Cubic Sr2RuSnO6 from first principles

This crystal was modelled from Sr2TiSnO6 (Fm-3m; itself made from SrTiO3 by substitution) by replacing Ti by Ru.

How was it computed?
The geometry is from PBEsol (VASP, 520 eV cutoff) under symmetry constraints. Values from the machine-learned potential MACE-MPA-0 follow a separate relaxation.

Computing times, on virtual CPUs of a shared server
Method | k-points | One run
PBEsol (VASP) | 7×7×7 | 3.1 min on 1 CPU
r2SCAN (VASP) | 7×7×7 | 5.3 min on 2 CPUs
MACE-MPA-0 | n/a | under 1 s on 1 CPU
One run is the wall time to compute the 10-atom cell from scratch, at fixed geometry with those k-points, plus any analysis of its bands, orbitals and charges, which differs between methods.

A machine-learned potential finds that this structure, once disturbed, distorts and gains at least 37 meV per atom. The density of states is a broadened average over interpolated bands, and can be 20% or more from the value at the Fermi level itself. PBEsol often misses the gap of magnetic compounds like this one. Bulk Sr2RuSnO6 was computed with parallel spins. At its relaxed geometry under PBEsol, one antiparallel start ends about 20 meV per magnetic atom higher, and no other order was tried.

Where are the atoms?
data_Sr2RuSnO6
_symmetry_space_group_name_H-M 'Fm-3m'
_symmetry_Int_Tables_number 225
_cell_length_a 7.989
_cell_length_b 7.989
_cell_length_c 7.989
_cell_angle_alpha 90
_cell_angle_beta 90
_cell_angle_gamma 90
loop_
_atom_site_label
_atom_site_fract_x
_atom_site_fract_y
_atom_site_fract_z
O1 0 0 0.2466
Ru1 0 0 0
Sr1 0.25 0.25 0.25
Sn1 0 0 0.5

What is known of its stability?
At 0 K, MACE-MPA-0 finds it unstable, with imaginary vibration at the zone centre (down to 174i cm⁻¹).

What does the calculation predict?
Property | PBEsol | MACE-MPA-0
Formation energy (eV/atom) | −2.043 | −2.069
Spin moment per atom (μB) | 0.20 | n/a
Volume per atom (Å³) | 12.75 | 13.34
Bulk modulus (GPa) | n/a | 145
Density of states at E_F (states/eV per atom) | 0.41 | n/a

It has no band gap in PBEsol, and the states at the Fermi level are mainly Ru d and O p.